Relaxed structures: NbWMo2S8

Sheets with different numbers of (100) layers were taken from layered NbWMo2S8, stacked as in the bulk. Indices refer to the conventional cell of the ordered crystal (Cm). Each sheet stands free in vacuum, and its atoms and in-plane lattice relaxed.

A sheet of NbWMo2S8 (Cm), 1 layer, relaxed in PBE+D3(BJ) (GPAW):
12
Lattice="11.1122 0 0 0 3.2056 0 0 0 16.1438" pbc="T T F"
S 1.799 0 6.523
S 7.413 0 6.509
S 4.678 1.603 6.5
S 10.145 1.603 6.516
Nb 3.726 0 8.07
W 9.232 0 8.07
Mo 0.876 1.603 8.07
Mo 6.51 1.603 8.07
S 1.799 0 9.617
S 7.413 0 9.631
S 4.678 1.603 9.641
S 10.145 1.603 9.625

A sheet of NbWMo2S8 (Cm), 2 layers, relaxed in PBE+D3(BJ) (GPAW):
24
Lattice="11.097 0 0 0 3.2013 0 0 0 22.0126" pbc="T T F"
S 1.791 0 6.506
S 7.396 0 6.499
S 4.668 1.601 6.475
S 10.127 1.601 6.504
Nb 3.715 0 8.055
W 9.215 0 8.064
Mo 0.872 1.601 8.064
Mo 6.492 1.601 8.063
S 1.8 0 9.6
S 7.393 0 9.615
S 4.658 1.601 9.623
S 10.13 1.601 9.609
S 5.585 0 12.389
S 11.055 0 12.397
S 2.727 1.601 12.404
S 8.318 1.601 12.398
Mo 1.798 0 13.942
W 10.141 1.601 13.946
Mo 7.418 0 13.95
Nb 4.638 1.601 13.957
S 5.592 0 15.534
S 11.055 0 15.503
S 2.713 1.601 15.5
S 8.324 1.601 15.512
